Relaxed structures: CuInTe2

The crystal structure of CuInTe2 was changed from P3m1 to P-4m2 or P4/mmm. The composition was held, and the atoms and the lattice relaxed within each structure's symmetry.

CuInTe2 (P-4m2), relaxed in PBE (VASP):
{"group": "P-4m2", "cell": {"a": 4.467, "c": 6.28}, "sites": [["Cu", "1a", 0, 0, 0], ["In", "1c", 0.5, 0.5, 0.5], ["Te", "2g", 0, 0.5, 0.2159]]}

CuInTe2 (P4/mmm), unstable to distortion according to a learned potential, relaxed in PBE (VASP):
{"group": "P4/mmm", "cell": {"a": 4.205, "c": 5.883}, "sites": [["Cu", "1a", 0, 0, 0], ["In", "1d", 0.5, 0.5, 0.5], ["Te", "1b", 0, 0, 0.5], ["Te", "1c", 0.5, 0.5, 0]]}
